Relaxed structures: SnBiSbSe4

In a sheet of SnBiSbSe4, every Bi atom was replaced by Sc or Ga. Each began in the structure of SnBiSbSe4, and the atoms and the in-plane lattice relaxed within its symmetry.

A sheet of SnScSbSe4, relaxed in PBE (GPAW):
7
Lattice="4.0523 0 0 -2.0262 3.5094 0 0 0 23.1733" pbc="T T F"
Se 0 0 6.705
Sc 0 2.34 7.94
Se 2.026 1.17 9.671
Sn 0 0 11.587
Se 0 2.34 13.391
Sb 2.026 1.17 15.321
Se 0 0 16.844

A sheet of SnGaSbSe4, unstable to distortion according to a learned potential, relaxed in PBE (GPAW):
7
Lattice="4.0023 0 0 -2.0011 3.4661 0 0 0 23.0263" pbc="T T F"
Se 0 0 6.717
Ga 0 2.311 7.881
Se 2.001 1.155 9.625
Sn 0 0 11.44
Se 0 2.311 13.286
Sb 2.001 1.155 15.215
Se 0 0 16.775
